Relaxed structures: Ru2PAs

Films of Ru2PAs with (010) faces were cut to different thicknesses. Each has the bulk's composition, and bare surfaces. Indices refer to the conventional cell of the ordered crystal (Pmn21). The in-plane lattice was held at the bulk's, and all atoms relaxed.

The (010) surface of Ru2PAs (Pmn21), 5.6 Å film, relaxed in PBEsol (GPAW):
8
Lattice="6.2431 0 0 0 3.2044 0 0 0 17.9723" pbc="T T F"
As 0.37 1.602 6.487
Ru 1.814 0 7.617
Ru 4.465 1.602 7.707
P 5.837 0 8.642
P 2.716 1.602 9.33
Ru 1.344 0 10.265
Ru 4.936 1.602 10.355
As 3.491 0 11.486

The (010) surface of Ru2PAs (Pmn21), 11.2 Å film, relaxed in PBEsol (GPAW):
16
Lattice="6.2431 0 0 0 3.2044 0 0 0 23.5915" pbc="T T F"
As 0.438 1.602 6.55
Ru 1.945 0 7.656
Ru 4.491 1.602 7.656
P 5.852 0 8.591
P 2.692 1.602 9.276
Ru 1.202 0 10.31
Ru 4.885 1.602 10.351
As 3.467 0 11.497
As 0.345 1.602 12.094
Ru 1.763 0 13.24
Ru 4.324 1.602 13.281
P 5.814 0 14.316
P 2.731 1.602 15
Ru 1.37 0 15.936
Ru 5.066 1.602 15.935
As 3.559 0 17.041

The (010) surface of Ru2PAs (Pmn21), 16.9 Å film, relaxed in PBEsol (GPAW):
24
Lattice="6.2431 0 0 0 3.2044 0 0 0 29.2107" pbc="T T F"
As 0.457 1.602 6.542
Ru 4.511 1.602 7.646
Ru 1.96 0 7.659
P 5.874 0 8.583
P 2.709 1.602 9.273
Ru 1.218 0 10.316
Ru 4.907 1.602 10.341
As 3.492 0 11.473
As 0.36 1.602 12.096
Ru 1.819 0 13.232
Ru 4.369 1.602 13.269
P 5.783 0 14.299
P 2.661 1.602 14.911
Ru 1.247 0 15.942
Ru 4.94 1.602 15.978
As 3.482 0 17.115
As 0.37 1.602 17.737
Ru 1.786 0 18.87
Ru 4.34 1.602 18.894
P 5.831 0 19.938
P 2.752 1.602 20.628
Ru 1.389 0 21.565
Ru 5.081 1.602 21.552
As 3.578 0 22.668
